Relaxed structures: Y4NbN5

Films of Y4NbN5 with (110) faces were cut to different thicknesses. Each has the bulk's composition, and bare surfaces. Indices refer to the conventional cell of the ordered crystal (I4). On the cubic axes of the simpler crystal in which Y and Nb aren't told apart, (110) is of the type {210}. The in-plane lattice was held at the bulk's, and all atoms relaxed.

Y4NbN5 (I4), relaxed in PBEsol:
{"group": "I4", "cell": {"a": 7.463, "c": 4.78}, "sites": [["N", "2a", 0, 0, 0.0339], ["N", "8c", 0.0947, 0.2821, 0.497], ["Nb", "2a", 0, 0, 0.4752], ["Y", "8c", 0.0999, 0.2992, 0.0003]]}

The (110) surface of Y4NbN5 (I4), 5.3 Å film, relaxed in r2SCAN:
10
Lattice="5.8413 -0.0033 0 -1.9907 4.3957 0 0 0 17.2114" pbc="T T F"
Y 0.052 2.673 6.581
N 0.895 0.406 6.834
Y 2.902 1.315 7.528
N 1.808 3.468 7.61
Nb 0 0.001 8.606
N -0.996 2.199 8.606
N 2.042 0.925 9.601
Y 0.948 3.079 9.683
N 2.955 3.988 10.378
Y 3.798 1.721 10.63

The (110) surface of Y4NbN5 (I4), 5.3 Å film, relaxed in PBEsol:
10
Lattice="5.7931 -0.0007 0 -1.9723 4.3552 0 0 0 17.2114" pbc="T T F"
Y 0.052 2.649 6.597
N 0.886 0.402 6.831
Y 2.882 1.306 7.532
N 1.808 3.444 7.624
Nb 0 0.001 8.606
N -0.986 2.178 8.606
N 2.012 0.912 9.587
Y 0.938 3.05 9.679
N 2.934 3.953 10.381
Y 3.768 1.707 10.614

The (110) surface of Y4NbN5 (I4), 10.6 Å film, relaxed in r2SCAN:
20
Lattice="5.8413 -0.0033 0 -1.9907 4.3957 0 0 0 22.489" pbc="T T F"
Y 0.084 2.685 6.565
N 0.895 0.409 6.778
Y 2.88 1.305 7.617
N 1.883 3.498 7.561
N -0.995 2.221 8.478
Nb 3.807 4.358 8.456
N 1.906 0.861 9.61
Y 0.901 3.059 9.68
N 2.927 3.974 10.597
Y 3.883 1.759 10.72
Y 0.962 0.437 11.769
N -0.071 2.616 11.892
Y 1.953 3.535 12.81
N 2.942 1.33 12.879
N 5.824 0.012 14.011
Nb -0.941 2.208 14.033
Y 1.966 0.891 14.872
N 0.975 3.086 14.928
N 3.948 1.792 15.711
Y 2.773 3.903 15.924

The (110) surface of Y4NbN5 (I4), 10.6 Å film, relaxed in PBEsol:
20
Lattice="5.7931 -0.0007 0 -1.9723 4.3552 0 0 0 22.489" pbc="T T F"
Y 0.078 2.66 6.622
N 0.893 0.407 6.786
Y 2.85 1.291 7.649
N 1.881 3.474 7.587
N -0.98 2.191 8.517
Nb 3.781 4.33 8.516
N 1.868 0.846 9.609
Y 0.896 3.031 9.701
N 2.909 3.942 10.592
Y 3.851 1.745 10.718
Y 0.956 0.433 11.771
N -0.075 2.591 11.897
Y 1.938 3.503 12.788
N 2.939 1.331 12.88
N 5.779 0.004 13.972
Nb -0.942 2.192 13.973
Y 1.957 0.887 14.84
N 0.955 3.055 14.902
N 3.913 1.774 15.703
Y 2.757 3.873 15.867

The (110) surface of Y4NbN5 (I4), 15.8 Å film, relaxed in r2SCAN:
30
Lattice="5.8413 -0.0033 0 -1.9907 4.3957 0 0 0 27.7666" pbc="T T F"
Y 0.089 2.678 6.534
N 0.881 0.421 6.78
N 1.883 3.481 7.55
Y 2.878 1.301 7.588
Nb 3.81 4.308 8.429
N -1.023 2.275 8.453
N 1.917 0.851 9.581
Y 0.899 3.059 9.676
N 2.939 3.979 10.543
Y 3.878 1.756 10.702
Y 0.954 0.437 11.765
N -0.071 2.607 11.844
Y 1.915 3.521 12.85
N 3.003 1.354 12.86
N -0.043 0.094 13.883
Nb -0.966 2.134 13.883
Y 1.932 0.88 14.917
N 0.852 3.029 14.907
N 3.929 1.77 15.922
Y 2.893 3.964 16.001
Y -0.027 2.636 17.064
N 0.913 0.413 17.223
Y 2.949 1.339 18.091
N 1.946 3.513 18.186
N 4.806 2.267 19.314
Nb -1.901 4.371 19.338
N 1.982 0.878 20.217
Y 0.974 3.088 20.178
N 2.953 4.008 20.987
Y 3.77 1.696 21.233

The (110) surface of Y4NbN5 (I4), 15.8 Å film, relaxed in PBEsol:
30
Lattice="5.7931 -0.0007 0 -1.9723 4.3552 0 0 0 27.7666" pbc="T T F"
Y 0.077 2.658 6.619
N 0.892 0.406 6.793
Y 2.851 1.29 7.647
N 1.876 3.47 7.597
N -0.981 2.19 8.514
Nb 3.772 4.325 8.511
N 1.873 0.845 9.603
Y 0.895 3.031 9.713
N 2.918 3.943 10.579
Y 3.846 1.743 10.718
Y 0.951 0.437 11.781
N -0.079 2.579 11.883
Y 1.903 3.49 12.847
N 2.994 1.349 12.882
N -0.053 0.118 13.883
Nb -0.95 2.097 13.883
Y 1.914 0.871 14.919
N 0.832 2.994 14.885
N 3.907 1.76 15.884
Y 2.865 3.928 15.986
Y -0.026 2.614 17.048
N 0.905 0.407 17.188
Y 2.925 1.326 18.054
N 1.95 3.504 18.164
Nb 0.054 0.017 19.256
N 4.794 2.181 19.253
Y 0.971 3.063 20.119
N 1.948 0.878 20.17
N 2.927 3.952 20.974
Y 3.745 1.694 21.147
